Relaxed structures: Lu2TaNbO8

In Lu2TaNbO8, every Lu atom was replaced by Sc, Y or La. Each began in the structure of Lu2TaNbO8, and the atoms and the lattice relaxed within its symmetry.

La2TaNbO8 (P2), relaxed in r2SCAN (VASP):
{"group": "P2", "cell": {"a": 5.31, "b": 5.711, "c": 5.488, "beta": 96.28}, "sites": [["La", "1a", 0, 0.7646, 0], ["La", "1b", 0, 0.2378, 0.5], ["Nb", "1d", 0.5, 0.6874, 0.5], ["O", "2e", 0.2601, 0.8996, 0.3644], ["O", "2e", 0.2612, 0.0984, 0.8617], ["O", "2e", 0.2753, 0.438, 0.2384], ["O", "2e", 0.2794, 0.5611, 0.7409], ["Ta", "1c", 0.5, 0.3161, 0]]}

La2TaNbO8 (P2), held on the lattice of Lu2TaNbO8, relaxed in r2SCAN (VASP):
{"group": "P2", "cell": {"a": 5.065, "b": 5.387, "c": 5.255, "beta": 95.86}, "sites": [["La", "1a", 0, 0.763, 0], ["La", "1b", 0, 0.2387, 0.5], ["Nb", "1d", 0.5, 0.7003, 0.5], ["O", "2e", 0.2674, 0.4445, 0.231], ["O", "2e", 0.268, 0.9264, 0.3449], ["O", "2e", 0.2699, 0.0714, 0.8426], ["O", "2e", 0.2721, 0.5548, 0.7325], ["Ta", "1c", 0.5, 0.3037, 0]]}

La2TaNbO8 (P2), held on the lattice of Lu2TaNbO8, relaxed in PBEsol (VASP):
{"group": "P2", "cell": {"a": 5.052, "b": 5.357, "c": 5.23, "beta": 96.18}, "sites": [["La", "1a", 0, 0.7629, 0], ["La", "1b", 0, 0.2386, 0.5], ["Nb", "1d", 0.5, 0.6994, 0.5], ["O", "2e", 0.2669, 0.4457, 0.2321], ["O", "2e", 0.2679, 0.9286, 0.3439], ["O", "2e", 0.2691, 0.0691, 0.8418], ["O", "2e", 0.2713, 0.5538, 0.733], ["Ta", "1c", 0.5, 0.3046, 0]]}
